Relaxed structures: Si3N4

In Si3N4, one Si atom in 12 (site 1 of 2) was replaced by Ga, Ce or Bi. All runs used one cell of 28 atoms, in which the atoms and the lattice relaxed.

Bi substituting for Si (site 1 of 2) in Si3N4 (P31c), 1 in 12, spin-polarized, relaxed in PBEsol (VASP):
28
Lattice="0.0933 0.0434 5.7324 7.9514 0.0256 0.1285 -3.9536 6.8039 -0.0125" pbc="T T T"
N 0.443 4.704 0.816
Bi -1.58 4.051 0.907
Si 1.566 3.494 1.249
Si 0.356 6.369 1.222
N -1.082 2.005 1.344
N -1.397 6.735 1.406
N 2.844 4.689 1.499
Si -0.242 1.728 2.815
N 1.253 2.663 2.773
N 1.158 6.609 2.763
N -3.887 6.817 2.844
N -2.203 4.548 2.892
Si 2.694 5.736 2.886
Si -2.238 6.259 2.919
N 3.963 2.274 3.606
Si 5.317 3.271 4.016
Si 4.263 0.624 4.069
Si 2.408 2.979 4.073
N 2.603 0.061 4.312
N 6.707 2.203 4.315
N 2.642 4.718 4.283
N 4.782 3.951 5.475
N 5.114 0.486 5.631
N 1.874 2.376 5.66
Si 3.613 5.151 5.685
Si 1.768 0.618 5.752
Si 6.722 1.184 5.76
N 4.104 6.835 5.752
